Relaxed structures: VPt4SSe9

One point defect at a time was put into VPt4SSe9: Pt-on-Se antisite (site 9 of 9); Pt vacancy (site 2 of 4); Pt vacancy (site 3 of 4). The perfect cell has 45 atoms. Its lattice was held, and the atoms relaxed.

A neutral Pt-on-Se antisite (site 9 of 9) in VPt4SSe9 (P3m1), 45-atom cell, spin-polarized, relaxed in r2SCAN+D3(BJ):
{"group": "P31m", "cell": {"a": 6.387, "c": 26.312}, "sites": [["Pt", "1a", 0, 0, 0.1341], ["Pt", "3c", 0, 0.3304, 0.1936], ["Pt", "3c", 0, 0.3335, 0.3958], ["Pt", "3c", 0, 0.3335, 0.6017], ["Pt", "3c", 0, 0.3346, 0.0058], ["S", "3c", 0, 0.6767, 0.8512], ["Se", "1a", 0, 0, 0.3455], ["Se", "1a", 0, 0, 0.5516], ["Se", "1a", 0, 0, 0.7572], ["Se", "1a", 0, 0, 0.9565], ["Se", "2b", "1/3", "2/3", 0.1446], ["Se", "2b", "1/3", "2/3", 0.3457], ["Se", "2b", "1/3", "2/3", 0.5516], ["Se", "2b", "1/3", "2/3", 0.7501], ["Se", "2b", "1/3", "2/3", 0.9555], ["Se", "3c", 0, 0.6669, 0.446], ["Se", "3c", 0, 0.6685, 0.6519], ["Se", "3c", 0, 0.6711, 0.2427], ["Se", "3c", 0, 0.6807, 0.0572], ["V", "3c", 0, 0.3588, 0.8075]]}

A neutral Pt-on-Se antisite (site 9 of 9) in VPt4SSe9 (P3m1), 45-atom cell, spin-polarized, relaxed in rVV10:
{"group": "P31m", "cell": {"a": 6.531, "c": 26.273}, "sites": [["Pt", "1a", 0, 0, 0.1357], ["Pt", "3c", 0, 0.3305, 0.1965], ["Pt", "3c", 0, 0.3334, 0.6], ["Pt", "3c", 0, 0.3336, 0.3978], ["Pt", "3c", 0, 0.3344, 0.0041], ["S", "3c", 0, 0.6757, 0.8496], ["Se", "1a", 0, 0, 0.3462], ["Se", "1a", 0, 0, 0.5487], ["Se", "1a", 0, 0, 0.7533], ["Se", "1a", 0, 0, 0.9536], ["Se", "2b", "1/3", "2/3", 0.1461], ["Se", "2b", "1/3", "2/3", 0.3466], ["Se", "2b", "1/3", "2/3", 0.549], ["Se", "2b", "1/3", "2/3", 0.749], ["Se", "2b", "1/3", "2/3", 0.9531], ["Se", "3c", 0, 0.6671, 0.4489], ["Se", "3c", 0, 0.6685, 0.6514], ["Se", "3c", 0, 0.6714, 0.2466], ["Se", "3c", 0, 0.6806, 0.0568], ["V", "3c", 0, 0.3562, 0.8067]]}

A neutral Pt vacancy (site 2 of 4) in VPt4SSe9 (P3m1), 45-atom cell, spin-polarized, relaxed in r2SCAN+D3(BJ):
{"group": "P31m", "cell": {"a": 6.387, "c": 26.312}, "sites": [["Pt", "1a", 0, 0, 0.2045], ["Pt", "1a", 0, 0, 0.4104], ["Pt", "1a", 0, 0, 0.9958], ["Pt", "2b", "1/3", "2/3", 0.2045], ["Pt", "2b", "1/3", "2/3", 0.4103], ["Pt", "2b", "1/3", "2/3", 0.5989], ["Pt", "2b", "1/3", "2/3", 0.9959], ["S", "3c", 0, 0.3275, 0.8368], ["Se", "3c", 0, 0.333, 0.0459], ["Se", "3c", 0, 0.3334, 0.2547], ["Se", "3c", 0, 0.3359, 0.4608], ["Se", "3c", 0, 0.3495, 0.6496], ["Se", "3c", 0, 0.6536, 0.7373], ["Se", "3c", 0, 0.6662, 0.9454], ["Se", "3c", 0, 0.6668, 0.1543], ["Se", "3c", 0, 0.6672, 0.3602], ["Se", "3c", 0, 0.6691, 0.5496], ["V", "1a", 0, 0, 0.7963], ["V", "2b", "1/3", "2/3", 0.7946]]}

A neutral Pt vacancy (site 2 of 4) in VPt4SSe9 (P3m1), 45-atom cell, spin-polarized, relaxed in rVV10:
{"group": "P31m", "cell": {"a": 6.531, "c": 26.273}, "sites": [["Pt", "1a", 0, 0, 0.2025], ["Pt", "1a", 0, 0, 0.4048], ["Pt", "1a", 0, 0, 0.9992], ["Pt", "2b", "1/3", "2/3", 0.2025], ["Pt", "2b", "1/3", "2/3", 0.4047], ["Pt", "2b", "1/3", "2/3", 0.5977], ["Pt", "2b", "1/3", "2/3", 0.9993], ["S", "3c", 0, 0.3286, 0.8421], ["Se", "3c", 0, 0.3331, 0.0503], ["Se", "3c", 0, 0.3335, 0.2539], ["Se", "3c", 0, 0.3362, 0.4568], ["Se", "3c", 0, 0.3459, 0.6494], ["Se", "3c", 0, 0.6585, 0.7425], ["Se", "3c", 0, 0.666, 0.5469], ["Se", "3c", 0, 0.6663, 0.9477], ["Se", "3c", 0, 0.6668, 0.1512], ["Se", "3c", 0, 0.667, 0.3536], ["V", "1a", 0, 0, 0.8011], ["V", "2b", "1/3", "2/3", 0.8]]}

A neutral Pt vacancy (site 3 of 4) in VPt4SSe9 (P3m1), 45-atom cell, spin-polarized, relaxed in r2SCAN+D3(BJ):
{"group": "P31m", "cell": {"a": 6.387, "c": 26.312}, "sites": [["Pt", "1a", 0, 0, 0.0022], ["Pt", "1a", 0, 0, 0.2112], ["Pt", "1a", 0, 0, 0.591], ["Pt", "2b", "1/3", "2/3", 0.0021], ["Pt", "2b", "1/3", "2/3", 0.2113], ["Pt", "2b", "1/3", "2/3", 0.4009], ["Pt", "2b", "1/3", "2/3", 0.591], ["S", "3c", 0, 0.3359, 0.8428], ["Se", "3c", 0, 0.3331, 0.6412], ["Se", "3c", 0, 0.3338, 0.0523], ["Se", "3c", 0, 0.3355, 0.2618], ["Se", "3c", 0, 0.3397, 0.4511], ["Se", "3c", 0, 0.6609, 0.3507], ["Se", "3c", 0, 0.6646, 0.5404], ["Se", "3c", 0, 0.6659, 0.7429], ["Se", "3c", 0, 0.6668, 0.161], ["Se", "3c", 0, 0.6673, 0.9517], ["V", "1a", 0, 0, 0.7933], ["V", "2b", "1/3", "2/3", 0.8019]]}

A neutral Pt vacancy (site 3 of 4) in VPt4SSe9 (P3m1), 45-atom cell, spin-polarized, relaxed in rVV10:
{"group": "P31m", "cell": {"a": 6.531, "c": 26.273}, "sites": [["Pt", "1a", 0, 0, 0.0028], ["Pt", "1a", 0, 0, 0.2058], ["Pt", "1a", 0, 0, 0.5936], ["Pt", "2b", "1/3", "2/3", 0.0026], ["Pt", "2b", "1/3", "2/3", 0.2058], ["Pt", "2b", "1/3", "2/3", 0.3995], ["Pt", "2b", "1/3", "2/3", 0.5937], ["S", "3c", 0, 0.3393, 0.8463], ["Se", "3c", 0, 0.3333, 0.6449], ["Se", "3c", 0, 0.3339, 0.0537], ["Se", "3c", 0, 0.336, 0.2578], ["Se", "3c", 0, 0.3393, 0.4508], ["Se", "3c", 0, 0.6614, 0.3482], ["Se", "3c", 0, 0.6644, 0.5418], ["Se", "3c", 0, 0.667, 0.1547], ["Se", "3c", 0, 0.6676, 0.9512], ["Se", "3c", 0, 0.6678, 0.7461], ["V", "1a", 0, 0, 0.7967], ["V", "2b", "1/3", "2/3", 0.8056]]}
